Sb2S2Te (I4/mmm)

Sb2S2Te was modelled from In2S2Te (I4/mmm; itself made from Bi2O2Se by substitution) by replacing In by Sb.

We optimised the atoms and lattice with plane-wave PBEsol in GPAW, keeping the symmetry. For comparison we relaxed it with the machine-learned potential PET-MAD-S 1.6.

Computing times, on virtual CPUs of a shared server
Method | k-points | One run
PBEsol (GPAW) | 8×8×8 | 4.6 min on 2 CPUs
r2SCAN+D3(BJ) (VASP) | 8×8×8 | not given
PET-MAD-S 1.6 | n/a | under 1 s on 1 CPU
One run is the wall time to compute the 5-atom cell from scratch, at fixed geometry with those k-points, plus any analysis of its bands, orbitals and charges, which differs between methods.

The cell's proportions changed by 35% as it relaxed. A machine-learned potential finds that this structure, once disturbed, distorts and gains at least 139 meV per atom. The density of states is a broadened average over interpolated bands, and can be 20% or more from the value at the Fermi level itself. The orbitals' densities at the program's own Fermi level add up to more than the PBEsol density of states. Two such values in three are over 10% too low, and some by half. The formation energy's elemental references include the S8 molecule.

data_Sb2S2Te
_symmetry_space_group_name_H-M 'I4/mmm'
_symmetry_Int_Tables_number 139
_cell_length_a 4.455
_cell_length_b 4.455
_cell_length_c 12.332
_cell_angle_alpha 90
_cell_angle_beta 90
_cell_angle_gamma 90
loop_
_atom_site_label
_atom_site_fract_x
_atom_site_fract_y
_atom_site_fract_z
S1 0 0.5 0.25
Sb1 0 0 0.3653
Te1 0 0 0

At 0 K, PET-MAD-S 1.6 finds it unstable, with imaginary vibration at the zone centre (down to 71i cm⁻¹).

Property | Method and value
Formation energy (eV/atom) | PBEsol gives −0.065, PET-MAD-S 1.6 gives −0.032
Volume per atom (Å³) | PBEsol gives 24.47, PET-MAD-S 1.6 gives 25.62
Density of states at E_F (states/eV per atom) | PBEsol gives 0.13

It has no band gap in PBEsol, and the states at the Fermi level are mainly Te p and S p.